Computed properties of Li2TlGaSe4 (Ama2)

Li2TlGaSe4 was built from Li2TlGaSe4 (I-4) by rearranging the Li and Tl atoms into a pattern of space group Ama2.

Method
Structure relaxed by PBEsol in the program VASP. Also run on that structure: the hybrid HSE06 (VASP).

Computing times, on virtual CPUs of a shared Intel Xeon server
Method | k-points | One run
PBEsol (VASP) | 4×4×3 | not given
r2SCAN (GPAW) | 4×4×3 | 2.4 min on 8 CPUs
OFR2 (VASP) | 4×4×3 | not given
CAM-B3LYP (VASP) | 2×2×2 | not given
HSE06 (VASP) | 2×2×2 | not given
One run is the wall time to compute the 16-atom cell from scratch, at fixed geometry with those k-points, plus any analysis of its bands, orbitals and charges, which differs between methods.

Spin-orbit coupling is left out of the properties listed below, though the crystal holds Tl.

Structure
The crystal is orthorhombic (Ama2). Its primitive cell in extended XYZ format, in Å:
16
Lattice="-2.9412 -2.9412 -5.6674 -2.9412 -2.9412 5.6674 -5.9518 5.9518 0" pbc="T T T"
Li -2.941 -2.941 5.438
Li -8.773 0.155 2.819
Li -3.061 -0.085 2.819
Li -5.917 0.035 5.438
Tl -5.917 0.035 0.198
Tl -2.941 -2.941 0.198
Ga -5.812 -2.836 2.856
Ga -6.022 2.905 2.856
Se -4.402 -1.426 -1.547
Se -7.34 1.588 4.223
Se -7.207 4.556 1.508
Se -7.462 -1.651 1.508
Se -7.432 1.495 -1.547
Se -4.495 -1.519 4.223
Se -4.627 -4.486 1.508
Se -4.372 1.72 1.508

Properties
Property | Method and value
Band gap (eV) | PBEsol gives 0.04, HSE06 gives 0.86
Formation energy (eV/atom) | PBEsol gives −0.708
Volume per atom (Å³) | PBEsol gives 24.80

The PBEsol gap is so narrow that the bands may be crossed or inverted. CAM-B3LYP typically makes a semiconductor's gap 2.5 eV too wide. The hybrid CAM-B3LYP in the program VASP disagrees on the band gap, giving 3.36 eV.

Stability
At 0 K, the machine-learned potential PET-OMAD-S finds no imaginary vibration at the zone centre. In PBEsol another ordering, of space group C2, lies 29 meV/atom lower.